ScAgTiSeS3 (C2/m)

ScAgTiSeS3 was modelled from ScAgTiS4 (Imma) by replacing 25% of the S by Se in an ordered pattern.

We optimised the atoms and lattice with plane-wave r2SCAN in VASP, keeping the symmetry. We then ran the hybrid HSE06 (VASP) on the result. For comparison we relaxed it with PBEsol (VASP) and the machine-learned potential PET-OMAD-S.

Computing times, on virtual CPUs of a shared AMD EPYC server
Method | k-points | One run
r2SCAN (VASP) | 5×5×5 | not given
r2SCAN (GPAW) | 5×5×5 | 34 min on 8 CPUs
PBEsol (VASP) | 5×5×5 | not given
TM (VASP) | 5×5×5 | not given
B1WC (VASP) | 2×2×2 | not given
HSE06 (VASP) | 2×2×2 | not given
PET-OMAD-S | n/a | under 1 s on 1 CPU
One run is the wall time to compute the 14-atom cell from scratch, at fixed geometry with those k-points, plus any analysis of its bands, orbitals and charges, which differs between methods. Semilocal runs correct the energies, forces and stresses of B1WC (VASP) and HSE06 (VASP) for a coarse k-mesh, and a single run's time leaves them out.

The formation energy's elemental references include the S8 molecule. The HSE06 k-mesh is coarse, which can put its gap about 0.1 eV off.

{"space_group": "C2/m (No. 12)", "abc_angstrom": [12.803, 7.676, 7.331], "angles": [90, 124.16, 90], "sites": [["S", "8j", 0.4941, 0.2162, 0.2449], ["S", "4i", 0.7298, 0, 0.2124], ["Se", "4i", 0.2596, 0, 0.2621], ["Sc", "4e", 0.25, 0.25, 0], ["Ti", "2b", 0, 0.5, 0], ["Ti", "2d", 0, 0.5, 0.5], ["Ag", "4i", 0.1037, 0, 0.3853]]}

Sc has 4 S at 2.57 to 2.60 and 2 Se at 2.67 Å; Ag has 3 S at 2.48 to 2.49 and 1 Se at 2.61 Å.

At 0 K, PET-OMAD-S finds no imaginary vibration at the zone centre. Its r2SCAN energy of mixing from ScAgTiS4 and ScAgTiSe4 in the Imma structure is +9 meV/atom.

Band gap (eV): r2SCAN gives 0.00, HSE06 gives 0.48, PBEsol gives 0.00
Formation energy (eV/atom): r2SCAN gives −1.421, PBEsol gives −1.236, PET-OMAD-S gives −1.248
Volume per atom (Å³): r2SCAN gives 21.29, PBEsol gives 20.50, PET-OMAD-S gives 20.48
Bulk modulus (GPa): PET-OMAD-S gives 74

It has no band gap in r2SCAN.